Tetragonal Pb2BiTaO6 from first principles

The starting structure is that of SrRuO3 (I4/mcm), with Sr replaced by Pb and Ru replaced by equal parts of Bi and Ta in one ordered arrangement.

The geometry is from LDA (our DFT code, 420 eV cutoff) under symmetry constraints. Single-point runs followed with the hybrid HSE06@PBE (GPAW). Values from the machine-learned potential SevenNet-0 follow a separate relaxation.

Computing times, on virtual CPUs of a shared Intel Xeon (Granite Rapids) server
Method | k-points | One run
LDA (our DFT code) | 6×6×6 | 21 s on 1 CPU
LAK (VASP) | 6×6×6 | not given
HSE06@PBE (GPAW) | 3×3×3 | not given
SevenNet-0 | n/a | under 1 s on 1 CPU
One run is the wall time to compute the 10-atom cell from scratch, at fixed geometry with those k-points, plus any analysis of its bands, orbitals and charges, which differs between methods.

A machine-learned potential finds that this structure, once disturbed, distorts and gains at least 48 meV per atom. Spin-orbit coupling is left out of the properties listed below, though the crystal holds Bi and Pb.

The crystal is tetragonal (I4/m). Its primitive cell in POSCAR format:
Pb2BiTaO6
1.0
-2.9067 2.9067 4.2633
2.9067 -2.9067 4.2633
2.9067 2.9067 -4.2633
O Ta Pb Bi
6 1 2 1
Direct
0.3037 0.8468 0.1505
0.8468 0.6963 0.543
0.1532 0.3037 0.457
0.6963 0.1532 0.8495
0.2312 0.2312 0
0.7688 0.7688 0
0 0 0
0.75 0.25 0.5
0.25 0.75 0.5
0.5 0.5 0

At 0 K, LDA finds it unstable, with imaginary vibration at the zone centre (down to 132i cm⁻¹).

Band gap (eV): LDA gives 1.18, HSE06@PBE gives 2.17
Formation energy (eV/atom): LDA gives −1.960, SevenNet-0 gives −1.749
Volume per atom (Å³): LDA gives 14.41, SevenNet-0 gives 15.51
Harmonic-mean electron mass (m_e): LDA gives 0.377
Harmonic-mean hole mass (m_e): LDA gives 0.45

In LDA the gap is indirect; the valence edge is mainly O p and Bi s; the conduction edge is mainly Pb p.